Relaxed structures: Ge4SSe7

In Ge4SSe7, every Ge atom was replaced by Si, Zr or Sn. Each began in the structure of Ge4SSe7, and the atoms and the lattice relaxed within its symmetry.

Ge4SSe7 (C2), relaxed in LDA (CP2K):
{"group": "C2", "cell": {"a": 11.12, "b": 5.559, "c": 11.037, "beta": 119.17}, "sites": [["Ge", "4c", 0.1229, 0.8105, 0.4398], ["Ge", "4c", 0.1254, 0.8104, 0.9369], ["S", "2b", 0, 0.5719, 0.5], ["Se", "2a", 0, 0.5467, 0], ["Se", "4c", 0.0027, 0.0723, 0.7483], ["Se", "4c", 0.2477, 0.0603, 0.1314], ["Se", "4c", 0.248, 0.5622, 0.368]]}

Si4SSe7 (C2), relaxed in PBE (our DFT code):
{"group": "C2", "cell": {"a": 10.827, "b": 5.979, "c": 10.953, "beta": 114.15}, "sites": [["S", "2b", 0, 0.8889, 0.5], ["Se", "2a", 0, 0.4151, 0], ["Se", "4c", 0.1352, 0.9402, 0.8883], ["Se", "4c", 0.1404, 0.438, 0.3869], ["Se", "4c", 0.2461, 0.4665, 0.7485], ["Si", "4c", 0.1824, 0.6883, 0.5599], ["Si", "4c", 0.1889, 0.19, 0.0633]]}

Si4SSe7 (C2), relaxed in LDA (CP2K):
{"group": "C2", "cell": {"a": 10.657, "b": 5.629, "c": 10.756, "beta": 117.11}, "sites": [["S", "2b", 0, 0.9097, 0.5], ["Se", "2a", 0, 0.4362, 0], ["Se", "4c", 0.1251, 0.9407, 0.8773], ["Se", "4c", 0.1293, 0.4366, 0.3769], ["Se", "4c", 0.2457, 0.4455, 0.7483], ["Si", "4c", 0.1822, 0.6892, 0.5598], ["Si", "4c", 0.1887, 0.1901, 0.0633]]}

Zr4SSe7 (C2), relaxed in r2SCAN (our DFT code):
{"group": "C2", "cell": {"a": 12.628, "b": 6.044, "c": 12.051, "beta": 118.37}, "sites": [["S", "2b", 0, 0.5875, 0.5], ["Se", "2a", 0, 0.5644, 0], ["Se", "4c", 0.0003, 0.0569, 0.2511], ["Se", "4c", 0.2494, 0.5612, 0.3773], ["Se", "4c", 0.2498, 0.5606, 0.8759], ["Zr", "4c", 0.1231, 0.8086, 0.4391], ["Zr", "4c", 0.1251, 0.8117, 0.9373]]}

Zr4SSe7 (C2), relaxed in PBE (our DFT code):
{"group": "C2", "cell": {"a": 12.618, "b": 6.288, "c": 12.497, "beta": 119.52}, "sites": [["S", "2b", 0, 0.6035, 0.5], ["Se", "2a", 0, 0.5785, 0], ["Se", "4c", 0.0003, 0.0431, 0.2509], ["Se", "4c", 0.2478, 0.5591, 0.3836], ["Se", "4c", 0.2499, 0.0609, 0.117], ["Zr", "4c", 0.1231, 0.8093, 0.4389], ["Zr", "4c", 0.1253, 0.8117, 0.9373]]}

Zr4SSe7 (C2), relaxed in LDA (CP2K):
{"group": "C2", "cell": {"a": 12.347, "b": 5.646, "c": 11.35, "beta": 117.4}, "sites": [["S", "2b", 0, 0.5571, 0.5], ["Se", "2a", 0, 0.5387, 0], ["Se", "4c", 0.0011, 0.084, 0.2528], ["Se", "4c", 0.2488, 0.0638, 0.6351], ["Se", "4c", 0.2491, 0.561, 0.8627], ["Zr", "4c", 0.1231, 0.8051, 0.4399], ["Zr", "4c", 0.1245, 0.8132, 0.9368]]}

Sn4SSe7 (C2), relaxed in PBE (our DFT code):
{"group": "C2", "cell": {"a": 12.07, "b": 6.316, "c": 12.173, "beta": 117.89}, "sites": [["S", "2b", 0, 0.9127, 0.5], ["Se", "2a", 0, 0.4379, 0], ["Se", "4c", 0.123, 0.9383, 0.876], ["Se", "4c", 0.129, 0.4446, 0.3727], ["Se", "4c", 0.2471, 0.4403, 0.7487], ["Sn", "4c", 0.1849, 0.688, 0.561], ["Sn", "4c", 0.1888, 0.1886, 0.0633]]}

Sn4SSe7 (C2), relaxed in LDA (CP2K) (doubtful: it relaxed to a cell whose proportions differ from the given one's by over 8%):
{"group": "C2", "cell": {"a": 12.071, "b": 5.623, "c": 11.195, "beta": 117.24}, "sites": [["S", "2b", 0, 0.5496, 0.5], ["Se", "2a", 0, 0.5255, 0], ["Se", "4c", 0.0026, 0.0981, 0.7481], ["Se", "4c", 0.2458, 0.5566, 0.3552], ["Se", "4c", 0.2492, 0.0592, 0.1436], ["Sn", "4c", 0.1235, 0.8116, 0.4389], ["Sn", "4c", 0.1252, 0.8119, 0.9364]]}

Sn4SSe7 (C2), held on the lattice of Ge4SSe7, relaxed in r2SCAN (our DFT code):
{"group": "C2", "cell": {"a": 11.103, "b": 5.955, "c": 11.208, "beta": 116.12}, "sites": [["S", "2b", 0, 0.9457, 0.5], ["Se", "2a", 0, 0.4681, 0], ["Se", "4c", 0.1088, 0.9411, 0.8601], ["Se", "4c", 0.1107, 0.4364, 0.3608], ["Se", "4c", 0.2463, 0.4122, 0.7487], ["Sn", "4c", 0.185, 0.6895, 0.5608], ["Sn", "4c", 0.1886, 0.1889, 0.063]]}

Sn4SSe7 (C2), held on the lattice of Ge4SSe7, relaxed in PBE (our DFT code):
{"group": "C2", "cell": {"a": 11.242, "b": 6.075, "c": 11.368, "beta": 115.75}, "sites": [["S", "2b", 0, 0.9399, 0.5], ["Se", "2a", 0, 0.465, 0], ["Se", "4c", 0.1099, 0.9415, 0.8623], ["Se", "4c", 0.113, 0.438, 0.3615], ["Se", "4c", 0.2457, 0.4153, 0.7488], ["Sn", "4c", 0.1852, 0.6883, 0.5609], ["Sn", "4c", 0.189, 0.1895, 0.0633]]}

Sn4SSe7 (C2), held on the lattice of Ge4SSe7, relaxed in LDA (CP2K):
{"group": "C2", "cell": {"a": 11.12, "b": 5.56, "c": 11.041, "beta": 119.18}, "sites": [["S", "2b", 0, 0.5289, 0.5], ["Se", "2a", 0, 0.5076, 0], ["Se", "4c", 0.003, 0.1115, 0.7479], ["Se", "4c", 0.2482, 0.0606, 0.1517], ["Se", "4c", 0.2482, 0.0647, 0.6504], ["Sn", "4c", 0.124, 0.8085, 0.4391], ["Sn", "4c", 0.1253, 0.8114, 0.9371]]}
